Trigonal CsKLiSb from first principles

CsKLiSb was modelled from CsKLiP (R3m) by replacing P by Sb.

The geometry is from HSE06 (VASP, 520 eV cutoff) under symmetry constraints. Values from r2SCAN (VASP), the machine-learned potential PET-OMat-S and SCAN+rVV10 (VASP) follow a separate relaxation.

Computing times, on virtual CPUs of a shared Intel Xeon server
Method | k-points | One run
HSE06 (VASP) | 3×3×3 | 4 min on 1 CPU
r2SCAN (VASP) | 7×7×7 | 2.4 min on 1 CPU
SCAN+rVV10 (VASP) | 7×7×7 | 3.3 min on 1 CPU
N12-SX (VASP) | 4×4×4 | 2.2 min on 8 CPUs
PET-OMat-S | n/a | under 1 s on 1 CPU
One run is the wall time to compute the 4-atom cell from scratch, at fixed geometry with those k-points, plus any analysis of its bands, orbitals and charges, which differs between methods. Semilocal runs correct the energies, forces and stresses of HSE06 (VASP) for a coarse k-mesh, and a single run's time leaves them out.

The cell's proportions changed by 25% as it relaxed. Spin-orbit coupling is left out of the properties listed below, though the crystal holds Sb. SCAN+rVV10 is the meta-GGA SCAN with nonlocal correlation for dispersion forces. SCAN+rVV10 typically makes a semiconductor's gap 0.8 eV too narrow. The HSE06 k-mesh is coarse, which can put its gap about 0.05 eV off.

{"space_group": "R3m (No. 160, hexagonal axes)", "abc_angstrom": [5.236, 5.236, 21.613], "angles": [90, 90, 120], "sites": [["Li", "3a", 0, 0, 0.4288], ["Sb", "3a", 0, 0, 0.762], ["K", "3a", 0, 0, 0.1726], ["Cs", "3a", 0, 0, 0.986]]}

At 0 K, PBEsol in the program VASP finds no imaginary vibration at the zone centre, though PET-OMat-S finds it unstable, with imaginary vibration in a supercell of 32 atoms (down to 34i cm⁻¹).

Band gap (eV): HSE06 gives 0.65, r2SCAN gives 0.60, SCAN+rVV10 gives 0.61
Formation energy (eV/atom): HSE06 gives −0.476, r2SCAN gives −0.548, PET-OMat-S gives −0.418, SCAN+rVV10 gives −0.496
Volume per atom (Å³): HSE06 gives 42.77, r2SCAN gives 41.76, PET-OMat-S gives 43.27, SCAN+rVV10 gives 40.17
Bulk modulus (GPa): PET-OMat-S gives 6
Harmonic-mean electron mass (m_e): r2SCAN gives 0.186, SCAN+rVV10 gives 0.177
Shear modulus (GPa): PET-OMat-S gives 4
Debye temperature from elasticity (K): PET-OMat-S gives 104
Highest TO phonon at Γ (cm⁻¹): PET-OMat-S gives 230

In HSE06 the gap is nearly direct. PBEsol in the program VASP disagrees on the band gap, giving 0.29 eV.